Ca2LaYGa4Ge4 (C2/m)

Ca2LaYGa4Ge4 was modelled from CaLaAl2Si2 (P-3m1) by replacing 50% of the La by Y in an ordered pattern, then replacing Al by Ga, then replacing Si by Ge.

How was it computed?
We optimised the atoms and lattice with plane-wave r2SCAN, keeping the symmetry. For comparison we relaxed it with PBEsol and the machine-learned potential MACE-MPA-0.

Computing times, on virtual CPUs of a shared AMD EPYC server
Method | k-points | One run
r2SCAN | 7×5×7 | 1.9 min on 2 CPUs
PBEsol | 7×5×7 | 96 s on 1 CPU
r2SCAN+SOC | 7×5×7 | 2.5 min on 4 CPUs
HISS | 7×5×7 | 3.2 min on 12 CPUs
HSE06 | 7×5×7 | 2.1 min on 16 CPUs
MACE-MPA-0 | n/a | under 1 s on 1 CPU
One run is the wall time to compute the 12-atom cell from scratch, at fixed geometry with those k-points, plus any analysis of its bands, orbitals and charges, which differs between methods.

The density of states is a broadened average over interpolated bands, and can be 20% or more from the value at the Fermi level itself. The k-mesh alone can make changes of about 3% in the density of states, so its trend here is hardly resolved.

Where are the atoms?
The crystal is monoclinic (C2/m). Its primitive cell in POSCAR format:
Ca2LaYGa4Ge4
1.0
-4.1398 0 0
0 7.1512 0.0092
2.0699 -3.5869 -9.2183
Ga Ge Ca Y La
4 4 2 1 1
Direct
0.8926 0.2245 0.7852
0.396 0.7308 0.792
0.104 0.7692 0.208
0.6074 0.2755 0.2148
0.6453 0.9732 0.2906
0.1488 0.487 0.2976
0.3512 0.013 0.7024
0.8547 0.5268 0.7094
0.0011 0.0036 0.0021
0.4989 0.4964 0.9979
0.75 0.75 0.5
0.25 0.25 0.5

What does the calculation predict?
Property | Method and value
Formation energy (eV/atom) | r2SCAN gives −0.674, PBEsol gives −0.627, MACE-MPA-0 gives −0.607
Volume per atom (Å³) | r2SCAN gives 22.73, PBEsol gives 21.95, MACE-MPA-0 gives 22.95
Bulk modulus (GPa) | MACE-MPA-0 gives 57
Density of states within 0.4 eV of E_F (states/eV per atom) | r2SCAN gives 0.32, PBEsol gives 0.36

It has no band gap in r2SCAN. It has none in HISS or HSE06 either.

What is known of its stability?
At 0 K, MACE-MPA-0 finds no imaginary vibration in a supercell of 24 atoms.